Relaxed structures: ErNiAl

Films of ErNiAl with (10-10) faces were cut to different thicknesses. Each has the bulk's composition, and bare surfaces. The in-plane lattice was held at the bulk's, and all atoms relaxed.

ErNiAl (P-62m), spin-polarized, relaxed in PBEsol:
{"group": "P-62m", "cell": {"a": 6.905, "c": 3.757}, "sites": [["Al", "3g", 0, 0.7618, 0.5], ["Er", "3f", 0, 0.4212, 0], ["Ni", "1a", 0, 0, 0], ["Ni", "2d", "1/3", "2/3", 0.5]]}

The (10-10) surface of ErNiAl (P-62m), 6.0 Å film, spin-polarized, relaxed in PBEsol:
9
Lattice="6.9045 0 0 0 3.7569 0 0 0 18.0377" pbc="T T F"
Er 1.957 0 6.599
Ni 0.007 1.878 7.24
Al 4.378 1.878 7.624
Ni 3.343 0 9.019
Er 6.362 0 9.019
Al 1.778 1.878 9.019
Al 4.378 1.878 10.414
Ni 0.007 1.878 10.798
Er 1.957 0 11.439
